Relaxed structures: TiAl2

In TiAl2, one Al atom in 24 (site 1 of 3) was replaced by Sb or Pt. All runs used one cell of 36 atoms, in which the atoms and the lattice relaxed.

TiAl2 (Cmmm), relaxed in r2SCAN+SOC:
{"group": "Cmmm", "cell": {"a": 3.917, "b": 12.089, "c": 3.982}, "sites": [["Al", "2a", 0, 0, 0], ["Al", "2c", 0, 0.5, 0.5], ["Al", "4j", 0, 0.1726, 0.5], ["Ti", "4i", 0, 0.3438, 0]]}

TiAl2 (Cmmm), relaxed in HSE12s:
{"group": "Cmmm", "cell": {"a": 3.904, "b": 12.025, "c": 3.998}, "sites": [["Al", "2a", 0, 0, 0], ["Al", "2c", 0, 0.5, 0.5], ["Al", "4j", 0, 0.173, 0.5], ["Ti", "4i", 0, 0.3429, 0]]}

Sb substituting for Al (site 1 of 3) in TiAl2 (Cmmm), 1 in 24, relaxed in r2SCAN:
{"group": "Cmmm", "cell": {"a": 11.798, "b": 12.168, "c": 7.994}, "sites": [["Al", "2d", 0, 0, 0.5], ["Al", "4g", 0.1661, 0.5, 0], ["Al", "4h", 0.165, 0.5, 0.5], ["Al", "4l", 0, 0.5, 0.2495], ["Al", "8n", 0, 0.1781, 0.2571], ["Al", "8o", 0.1726, 0, 0.2568], ["Al", "16r", 0.1668, 0.3272, 0.2504], ["Sb", "2a", 0, 0, 0], ["Ti", "4i", 0, 0.3444, 0], ["Ti", "4j", 0, 0.3457, 0.5], ["Ti", "8p", 0.1669, 0.1561, 0], ["Ti", "8q", 0.167, 0.1563, 0.5]]}

Sb substituting for Al (site 1 of 3) in TiAl2 (Cmmm), 1 in 24, relaxed in PBEsol:
{"group": "Cmmm", "cell": {"a": 11.758, "b": 12.147, "c": 7.954}, "sites": [["Al", "2d", 0, 0, 0.5], ["Al", "4g", 0.1662, 0.5, 0], ["Al", "4h", 0.165, 0.5, 0.5], ["Al", "4l", 0, 0.5, 0.2494], ["Al", "8n", 0, 0.1782, 0.2571], ["Al", "8o", 0.1723, 0, 0.2568], ["Al", "16r", 0.1668, 0.3269, 0.2504], ["Sb", "2a", 0, 0, 0], ["Ti", "4i", 0, 0.3446, 0], ["Ti", "4j", 0, 0.3459, 0.5], ["Ti", "8p", 0.1669, 0.1558, 0], ["Ti", "8q", 0.167, 0.156, 0.5]]}

Sb substituting for Al (site 1 of 3) in TiAl2 (Cmmm), 1 in 24, relaxed in HSE06:
{"group": "Cmmm", "cell": {"a": 11.772, "b": 12.136, "c": 8.005}, "sites": [["Al", "2d", 0, 0, 0.5], ["Al", "4g", 0.166, 0.5, 0], ["Al", "4h", 0.165, 0.5, 0.5], ["Al", "4l", 0, 0.5, 0.2495], ["Al", "8n", 0, 0.1783, 0.2571], ["Al", "8o", 0.1723, 0, 0.2569], ["Al", "16r", 0.1669, 0.3267, 0.2502], ["Sb", "2a", 0, 0, 0], ["Ti", "4i", 0, 0.3441, 0], ["Ti", "4j", 0, 0.3453, 0.5], ["Ti", "8p", 0.1667, 0.1561, 0], ["Ti", "8q", 0.1669, 0.1565, 0.5]]}

Sb substituting for Al (site 1 of 3) in TiAl2 (Cmmm), 1 in 24, relaxed in HSE12s:
{"group": "Cmmm", "cell": {"a": 11.757, "b": 12.101, "c": 8.014}, "sites": [["Al", "2d", 0, 0, 0.5], ["Al", "4g", 0.166, 0.5, 0], ["Al", "4h", 0.165, 0.5, 0.5], ["Al", "4l", 0, 0.5, 0.2495], ["Al", "8n", 0, 0.1781, 0.257], ["Al", "8o", 0.1723, 0, 0.2568], ["Al", "16r", 0.1669, 0.3268, 0.2501], ["Sb", "2a", 0, 0, 0], ["Ti", "4i", 0, 0.3437, 0], ["Ti", "4j", 0, 0.3448, 0.5], ["Ti", "8p", 0.1667, 0.1565, 0], ["Ti", "8q", 0.1669, 0.157, 0.5]]}

Pt substituting for Al (site 1 of 3) in TiAl2 (Cmmm), 1 in 24, relaxed in r2SCAN:
{"group": "Cmmm", "cell": {"a": 11.738, "b": 12.112, "c": 7.931}, "sites": [["Al", "2d", 0, 0, 0.5], ["Al", "4g", 0.1669, 0.5, 0], ["Al", "4h", 0.1683, 0.5, 0.5], ["Al", "4l", 0, 0.5, 0.2507], ["Al", "8n", 0, 0.1699, 0.2447], ["Al", "8o", 0.1613, 0, 0.2436], ["Al", "16r", 0.1666, 0.3277, 0.2511], ["Pt", "2a", 0, 0, 0], ["Ti", "4i", 0, 0.3442, 0], ["Ti", "4j", 0, 0.3435, 0.5], ["Ti", "8p", 0.1704, 0.1625, 0], ["Ti", "8q", 0.1653, 0.1557, 0.5]]}

Pt substituting for Al (site 1 of 3) in TiAl2 (Cmmm), 1 in 24, relaxed in PBEsol:
{"group": "Cmmm", "cell": {"a": 11.7, "b": 12.091, "c": 7.888}, "sites": [["Al", "2d", 0, 0, 0.5], ["Al", "4g", 0.1668, 0.5, 0], ["Al", "4h", 0.1684, 0.5, 0.5], ["Al", "4l", 0, 0.5, 0.2509], ["Al", "8n", 0, 0.17, 0.2442], ["Al", "8o", 0.1612, 0, 0.2432], ["Al", "16r", 0.1665, 0.3274, 0.2514], ["Pt", "2a", 0, 0, 0], ["Ti", "4i", 0, 0.3442, 0], ["Ti", "4j", 0, 0.3436, 0.5], ["Ti", "8p", 0.1707, 0.1627, 0], ["Ti", "8q", 0.1651, 0.1554, 0.5]]}

Pt substituting for Al (site 1 of 3) in TiAl2 (Cmmm), 1 in 24, relaxed in r2SCAN+SOC:
{"group": "Cmmm", "cell": {"a": 11.737, "b": 12.108, "c": 7.931}, "sites": [["Al", "2d", 0, 0, 0.5], ["Al", "4g", 0.1669, 0.5, 0], ["Al", "4h", 0.1683, 0.5, 0.5], ["Al", "4l", 0, 0.5, 0.2507], ["Al", "8n", 0, 0.1699, 0.2447], ["Al", "8o", 0.1612, 0, 0.2436], ["Al", "16r", 0.1667, 0.3277, 0.251], ["Pt", "2a", 0, 0, 0], ["Ti", "4i", 0, 0.3442, 0], ["Ti", "4j", 0, 0.3434, 0.5], ["Ti", "8p", 0.1702, 0.1624, 0], ["Ti", "8q", 0.1653, 0.1557, 0.5]]}

Pt substituting for Al (site 1 of 3) in TiAl2 (Cmmm), 1 in 24, relaxed in HSE06:
{"group": "Cmmm", "cell": {"a": 11.722, "b": 12.08, "c": 7.947}, "sites": [["Al", "2d", 0, 0, 0.5], ["Al", "4g", 0.167, 0.5, 0], ["Al", "4h", 0.1685, 0.5, 0.5], ["Al", "4l", 0, 0.5, 0.2506], ["Al", "8n", 0, 0.17, 0.2441], ["Al", "8o", 0.1608, 0, 0.2429], ["Al", "16r", 0.1667, 0.3271, 0.2508], ["Pt", "2a", 0, 0, 0], ["Ti", "4i", 0, 0.3434, 0], ["Ti", "4j", 0, 0.3429, 0.5], ["Ti", "8p", 0.1705, 0.1634, 0], ["Ti", "8q", 0.1653, 0.1563, 0.5]]}

Pt substituting for Al (site 1 of 3) in TiAl2 (Cmmm), 1 in 24, relaxed in HSE12s:
{"group": "Cmmm", "cell": {"a": 11.704, "b": 12.042, "c": 7.963}, "sites": [["Al", "2d", 0, 0, 0.5], ["Al", "4g", 0.1672, 0.5, 0], ["Al", "4h", 0.1684, 0.5, 0.5], ["Al", "4l", 0, 0.5, 0.2505], ["Al", "8n", 0, 0.1701, 0.2442], ["Al", "8o", 0.1609, 0, 0.2431], ["Al", "16r", 0.1668, 0.3272, 0.2506], ["Pt", "2a", 0, 0, 0], ["Ti", "4i", 0, 0.3431, 0], ["Ti", "4j", 0, 0.3424, 0.5], ["Ti", "8p", 0.1702, 0.1635, 0], ["Ti", "8q", 0.1653, 0.1569, 0.5]]}
